Computed properties of SrAu3Ag2 (P6/mmm)

The starting structure is a calculated one from the Open Quantum Materials Database.

We optimised the atoms and lattice with plane-wave r2SCAN in our DFT code, keeping the symmetry. For comparison we relaxed it with PBEsol (our DFT code).

Computing times, on virtual CPUs of a shared AMD EPYC server
Method | k-points | One run
r2SCAN (our DFT code) | 8×8×9 | 40 s on 1 CPU
PBEsol (our DFT code) | 8×8×9 | 29 s on 1 CPU
MS2 (VASP) | 8×8×9 | not given
OFR2 (VASP) | 8×8×9 | not given
HSE06 (our DFT code) | 7×7×7 | 38 s on 6 CPUs
One run is the wall time to compute the 6-atom cell from scratch, at fixed geometry with those k-points, plus any analysis of its bands, orbitals and charges, which differs between methods.

The plasma energy is the unscreened one, from the bands' slopes on the Fermi surface, which was sampled on a fine grid of its own, and not on the k-mesh. It is not the plasmon's energy, which is shifted by transitions between bands. Among metals that have been measured, Drude fits to optical data mostly come within 10% of such values for simple and noble metals. They are up to about 40% lower for transition metals and their compounds, and lower still for strongly correlated ones. The mean over directions is a root mean square. Spin-orbit coupling can matter with Au: in tests on metals with 5d elements, it lowered the plasma energy by 5% typically and 17% at most. The resistivity is only the part that phonons cause in a perfect, ordered crystal, by the Boltzmann equation with harmonic phonons and no thermal expansion. In tests, half of 74 compounds measured 1.1 to 2 times r2SCAN's value, or 1.2 to 2.1 times PBEsol's, in part from their defects. A quarter measured more, carbides often several times as much, and a few about a third less than was computed. Spin-orbit coupling is left out, and can matter with Au: in tests with Ta, W, Re, Ir and Pt, leaving it out put the resistivity 4 to 36% low. The mean over directions is the inverse of the mean conductivity, and is near a polycrystal's value.

The crystal is hexagonal (P6/mmm). Its primitive cell in POSCAR format:
SrAu3Ag2
1.0
5.6707 0 0
-2.8353 4.911 0
0 0 4.5964
Sr Ag Au
1 2 3
Direct
0 0 0
0.3333 0.6667 0
0.6667 0.3333 0
0.5 0 0.5
0.5 0.5 0.5
0 0.5 0.5

At 0 K, r2SCAN finds no imaginary vibration in a supercell of 72 atoms, though the machine-learned potential SevenNet-0 finds it unstable, with imaginary vibration at the zone centre (down to 30i cm⁻¹).

Property | r2SCAN | PBEsol
Formation energy (eV/atom) | −0.387 | −0.355
Volume per atom (Å³) | 21.33 | 20.64
Resistivity from phonons at 300 K (mean over directions), in μΩ cm | 14.8 | 11.4
Drude plasma energy (mean over directions), in eV | 6.05 | 5.71

It has no band gap in r2SCAN. It has none in HSE06 either.